Relaxed structures: BaAg2Ge2

Films of BaAg2Ge2 with (100) faces were cut to different thicknesses. Each has the bulk's composition, and bare surfaces. The in-plane lattice was held at the bulk's, and all atoms relaxed.

BaAg2Ge2 (I4/mmm), relaxed in r2SCAN+SOC:
{"group": "I4/mmm", "cell": {"a": 4.629, "c": 10.723}, "sites": [["Ag", "4d", 0, 0.5, 0.25], ["Ba", "2a", 0, 0, 0], ["Ge", "4e", 0, 0, 0.3829]]}

The (100) surface of BaAg2Ge2 (I4/mmm), 4.6 Å film, relaxed in r2SCAN:
10
Lattice="10.7246 0 0 0 4.6304 0 0 0 15.281" pbc="T T F"
Ge 1.226 2.315 6.446
Ba 5.362 2.315 6.427
Ge 9.499 2.315 6.446
Ag 2.48 0 6.707
Ag 8.245 0 6.707
Ag 2.883 2.315 8.574
Ag 7.842 2.315 8.574
Ge 4.136 0 8.835
Ge 6.588 0 8.835
Ba 0 0 8.854

The (100) surface of BaAg2Ge2 (I4/mmm), 4.6 Å film, relaxed in PBEsol:
10
Lattice="10.6271 0 0 0 4.5619 0 0 0 15.281" pbc="T T F"
Ba 5.314 2.281 6.445
Ge 1.24 2.281 6.456
Ge 9.387 2.281 6.456
Ag 2.468 0 6.707
Ag 8.159 0 6.707
Ag 2.845 2.281 8.574
Ag 7.782 2.281 8.574
Ba 0 0 8.836
Ge 4.074 0 8.825
Ge 6.554 0 8.825

The (100) surface of BaAg2Ge2 (I4/mmm), 4.6 Å film, relaxed in r2SCAN+SOC:
10
Lattice="10.723 0 0 0 4.6288 0 0 0 15.281" pbc="T T F"
Ge 1.227 2.314 6.448
Ba 5.362 2.314 6.424
Ge 9.496 2.314 6.448
Ag 2.477 0 6.709
Ag 8.246 0 6.709
Ag 2.884 2.314 8.572
Ag 7.839 2.314 8.572
Ge 4.135 0 8.833
Ge 6.588 0 8.833
Ba 0 0 8.857

The (100) surface of BaAg2Ge2 (I4/mmm), 6.8 Å film, relaxed in r2SCAN:
15
Lattice="10.7246 0 0 0 4.6304 0 0 0 17.5619" pbc="T T F"
Ge 1.213 2.315 6.346
Ge 9.512 2.315 6.346
Ba 5.362 2.315 6.534
Ag 2.46 0 6.649
Ag 8.264 0 6.649
Ba 0 0 8.781
Ge 4.104 0 8.781
Ge 6.62 0 8.781
Ag 2.675 2.315 8.781
Ag 8.05 2.315 8.781
Ag 2.46 0 10.913
Ag 8.264 0 10.913
Ba 5.362 2.315 11.028
Ge 1.213 2.315 11.216
Ge 9.512 2.315 11.216

The (100) surface of BaAg2Ge2 (I4/mmm), 6.8 Å film, relaxed in PBEsol:
15
Lattice="10.6271 0 0 0 4.5619 0 0 0 17.5619" pbc="T T F"
Ge 1.23 2.281 6.391
Ge 9.397 2.281 6.391
Ba 5.314 2.281 6.544
Ag 2.459 0 6.672
Ag 8.168 0 6.672
Ba 0 0 8.781
Ge 4.053 0 8.781
Ge 6.574 0 8.781
Ag 2.653 2.281 8.781
Ag 7.974 2.281 8.781
Ag 2.459 0 10.89
Ag 8.168 0 10.89
Ba 5.314 2.281 11.018
Ge 1.23 2.281 11.171
Ge 9.397 2.281 11.171

The (100) surface of BaAg2Ge2 (I4/mmm), 6.8 Å film, relaxed in r2SCAN+SOC:
15
Lattice="10.723 0 0 0 4.6288 0 0 0 17.5619" pbc="T T F"
Ge 1.213 2.314 6.347
Ge 9.51 2.314 6.347
Ba 5.362 2.314 6.533
Ag 2.46 0 6.652
Ag 8.263 0 6.652
Ba 0 0 8.781
Ge 4.103 0 8.781
Ge 6.62 0 8.781
Ag 2.676 2.314 8.781
Ag 8.047 2.314 8.781
Ag 2.46 0 10.91
Ag 8.263 0 10.91
Ba 5.362 2.314 11.029
Ge 1.213 2.314 11.215
Ge 9.51 2.314 11.215

The (100) surface of BaAg2Ge2 (I4/mmm), 9.1 Å film, relaxed in r2SCAN:
20
Lattice="10.7246 0 0 0 4.6304 0 0 0 19.8429" pbc="T T F"
Ge 1.208 2.315 6.348
Ge 9.517 2.315 6.348
Ba 5.362 2.315 6.474
Ag 2.424 0 6.637
Ag 8.301 0 6.637
Ge 4.107 0 8.686
Ge 6.618 0 8.686
Ag 2.669 2.315 8.773
Ag 8.055 2.315 8.773
Ba 0 0 8.863
Ba 5.362 2.315 10.98
Ag 2.693 0 11.07
Ag 8.031 0 11.07
Ge 1.256 2.315 11.157
Ge 9.469 2.315 11.157
Ag 2.939 2.315 13.205
Ag 7.786 2.315 13.205
Ba 0 0 13.369
Ge 4.154 0 13.495
Ge 6.57 0 13.495

The (100) surface of BaAg2Ge2 (I4/mmm), 9.1 Å film, relaxed in PBEsol:
20
Lattice="10.6271 0 0 0 4.5619 0 0 0 19.8429" pbc="T T F"
Ge 1.226 2.281 6.389
Ge 9.401 2.281 6.389
Ba 5.314 2.281 6.506
Ag 2.435 0 6.676
Ag 8.193 0 6.676
Ge 4.053 0 8.732
Ge 6.574 0 8.732
Ag 2.646 2.281 8.771
Ag 7.981 2.281 8.771
Ba 0 0 8.856
Ba 5.314 2.281 10.987
Ag 2.668 0 11.072
Ag 7.959 0 11.072
Ge 1.261 2.281 11.111
Ge 9.366 2.281 11.111
Ag 2.879 2.281 13.167
Ag 7.748 2.281 13.167
Ba 0 0 13.337
Ge 4.087 0 13.453
Ge 6.54 0 13.453

The (100) surface of BaAg2Ge2 (I4/mmm), 9.1 Å film, relaxed in r2SCAN+SOC:
20
Lattice="10.723 0 0 0 4.6288 0 0 0 19.8429" pbc="T T F"
Ge 1.209 2.314 6.349
Ge 9.514 2.314 6.349
Ba 5.362 2.314 6.474
Ag 2.424 0 6.64
Ag 8.299 0 6.64
Ge 4.106 0 8.687
Ge 6.617 0 8.687
Ag 2.669 2.314 8.773
Ag 8.054 2.314 8.773
Ba 0 0 8.863
Ba 5.362 2.314 10.98
Ag 2.693 0 11.07
Ag 8.03 0 11.07
Ge 1.256 2.314 11.156
Ge 9.467 2.314 11.156
Ag 2.938 2.314 13.203
Ag 7.785 2.314 13.203
Ba 0 0 13.369
Ge 4.153 0 13.494
Ge 6.57 0 13.494
